Computed properties of LaAgTi2O6 (P4/mmm)

The starting structure is that of SrTiO3 (Pm-3m), with Sr replaced by equal parts of Ag and La in one ordered arrangement.

Structure relaxed by PBE in our DFT code. Also run on that structure: the hybrid HSEsol (VASP). Relaxed separately: local-orbital PBEsol+U (SIESTA; U = 3 eV on Ti 3d) and the machine-learned potential MACE-MPA-0+D3(BJ).

Computing times, on virtual CPUs of a shared Intel Xeon (Granite Rapids) server
Method | k-points | One run
PBE (our DFT code) | 7×7×4 | 45 s on 1 CPU
PBEsol+U (SIESTA) | 7×7×4 | not given
r2SCAN (VASP) | 7×7×4 | not given
HSEsol (VASP) | 4×4×2 | not given
MACE-MPA-0+D3(BJ) | n/a | 1.1 s on 1 CPU
One run is the wall time to compute the 10-atom cell from scratch, at fixed geometry with those k-points, plus any analysis of its bands, orbitals and charges, which differs between methods.

A machine-learned potential finds that this structure, once disturbed, distorts and gains at least 17 meV per atom.

The crystal is tetragonal (P4/mmm). Its primitive cell in extended XYZ format, in Å:
10
Lattice="-3.8918 0 0 0 -3.8918 0 0 0 7.9043" pbc="T T T"
O 0 -1.946 2.139
O -1.946 0 2.139
O -1.946 -1.946 0
O 0 -1.946 5.765
O -1.946 0 5.765
O -1.946 -1.946 3.952
Ti -1.946 -1.946 1.906
Ti -1.946 -1.946 5.998
Ag 0 0 0
La 0 0 3.952

At 0 K, PBE finds it unstable, with imaginary vibration at the zone centre (down to 70i cm⁻¹).

Property | PBE | HSEsol | PBEsol+U | MACE-MPA-0+D3(BJ)
Band gap (eV) | 1.85 | 3.23 | 2.20 | n/a
Formation energy (eV/atom) | −2.713 | n/a | n/a | −2.931
Volume per atom (Å³) | 11.97 | n/a | 11.81 | 11.83
Bulk modulus (GPa) | 184 | n/a | n/a | 201
Shear modulus (GPa) | 80 | n/a | n/a | 85
Debye temperature from elasticity (K) | 527 | n/a | n/a | 544

In PBE the gap is indirect; the valence edge is mainly O p; the conduction edge is mainly Ti d.